Relaxed structures: Ca3SiGe5

Biaxial strain was applied to Ca3SiGe5 in the (0001) plane. Positive strain is tensile. The atoms and the rest of the lattice relaxed, so that the only stress is the imposed one.

Ca3SiGe5 (R3), -0.8% biaxial strain in the (0001) plane, relaxed in PBE (GPAW):
{"group": "R3", "cell": {"a": 6.928, "c": 15.069}, "sites": [["Ca", "9b", 0.0025, 0.3289, 0.3328], ["Ge", "3a", 0, 0, 0.5348], ["Ge", "3a", 0, 0, 0.87], ["Ge", "9b", 0.0066, 0.6685, 0.7993], ["Si", "3a", 0, 0, 0.1986]]}

Ca3SiGe5 (R3), -1.6% biaxial strain in the (0001) plane, relaxed in PBE (GPAW):
{"group": "R3", "cell": {"a": 6.872, "c": 15.169}, "sites": [["Ca", "9b", 0.0024, 0.3291, 0.9995], ["Ge", "3a", 0, 0, 0.2014], ["Ge", "3a", 0, 0, 0.5365], ["Ge", "9b", 0.0065, 0.6684, 0.466], ["Si", "3a", 0, 0, 0.8654]]}

Ca3SiGe5 (R3), -2.4% biaxial strain in the (0001) plane, relaxed in PBE (GPAW):
{"group": "R3", "cell": {"a": 6.816, "c": 15.273}, "sites": [["Ca", "9b", 0.0023, 0.3293, 0.9995], ["Ge", "3a", 0, 0, 0.2014], ["Ge", "3a", 0, 0, 0.5364], ["Ge", "9b", 0.0063, 0.6684, 0.4661], ["Si", "3a", 0, 0, 0.8654]]}

Ca3SiGe5 (R3), -2.4% biaxial strain in the (0001) plane, other dimensions held, relaxed in PBE (GPAW):
{"group": "R3", "cell": {"a": 6.816, "c": 14.963}, "sites": [["Ca", "9b", 0.0024, 0.3291, 0.9996], ["Ge", "3a", 0, 0, 0.2017], ["Ge", "3a", 0, 0, 0.537], ["Ge", "9b", 0.0064, 0.6686, 0.4657], ["Si", "3a", 0, 0, 0.8655]]}
